Relaxed structures: In2Ga2AlAs5

In In2Ga2AlAs5, every As atom was replaced by N, P or Sb. Each began in the structure of In2Ga2AlAs5, and the atoms and the lattice relaxed within its symmetry.

In2Ga2AlAs5 (I-4m2), relaxed in PBEsol:
{"group": "I-4m2", "cell": {"a": 4.122, "c": 29.179}, "sites": [["Al", "2a", 0, 0, 0], ["As", "2d", 0, 0.5, 0.75], ["As", "4f", 0, 0.5, 0.1562], ["As", "4f", 0, 0.5, 0.5465], ["Ga", "4e", 0, 0, 0.2028], ["In", "4e", 0, 0, 0.3986]]}

In2Ga2AlN5 (I-4m2), relaxed in r2SCAN:
{"group": "I-4m2", "cell": {"a": 3.288, "c": 23.532}, "sites": [["Al", "2a", 0, 0, 0], ["Ga", "4e", 0, 0, 0.204], ["In", "4e", 0, 0, 0.3996], ["N", "2d", 0, 0.5, 0.75], ["N", "4f", 0, 0.5, 0.1584], ["N", "4f", 0, 0.5, 0.5421]]}

In2Ga2AlP5 (I-4m2), relaxed in r2SCAN:
{"group": "I-4m2", "cell": {"a": 3.978, "c": 28.294}, "sites": [["Al", "2a", 0, 0, 0], ["Ga", "4e", 0, 0, 0.2031], ["In", "4e", 0, 0, 0.3984], ["P", "2d", 0, 0.5, 0.75], ["P", "4f", 0, 0.5, 0.1567], ["P", "4f", 0, 0.5, 0.5463]]}

In2Ga2AlP5 (I-4m2), relaxed in PBEsol:
{"group": "I-4m2", "cell": {"a": 3.968, "c": 28.163}, "sites": [["Al", "2a", 0, 0, 0], ["Ga", "4e", 0, 0, 0.2031], ["In", "4e", 0, 0, 0.3984], ["P", "2d", 0, 0.5, 0.75], ["P", "4f", 0, 0.5, 0.1567], ["P", "4f", 0, 0.5, 0.5464]]}

In2Ga2AlSb5 (I-4m2), relaxed in PBEsol:
{"group": "I-4m2", "cell": {"a": 4.444, "c": 31.388}, "sites": [["Al", "2a", 0, 0, 0], ["Ga", "4e", 0, 0, 0.2027], ["In", "4e", 0, 0, 0.3984], ["Sb", "2d", 0, 0.5, 0.75], ["Sb", "4f", 0, 0.5, 0.1556], ["Sb", "4f", 0, 0.5, 0.5475]]}

In2Ga2AlP5 (I-4m2), held on the lattice of In2Ga2AlAs5, relaxed in r2SCAN:
{"group": "I-4m2", "cell": {"a": 4.127, "c": 29.296}, "sites": [["Al", "2a", 0, 0, 0], ["Ga", "4e", 0, 0, 0.2029], ["In", "4e", 0, 0, 0.3986], ["P", "2d", 0, 0.5, 0.75], ["P", "4f", 0, 0.5, 0.1562], ["P", "4f", 0, 0.5, 0.5463]]}

In2Ga2AlP5 (I-4m2), held on the lattice of In2Ga2AlAs5, relaxed in PBEsol:
{"group": "I-4m2", "cell": {"a": 4.122, "c": 29.179}, "sites": [["Al", "2a", 0, 0, 0], ["Ga", "4e", 0, 0, 0.2029], ["In", "4e", 0, 0, 0.3986], ["P", "2d", 0, 0.5, 0.75], ["P", "4f", 0, 0.5, 0.1561], ["P", "4f", 0, 0.5, 0.5465]]}
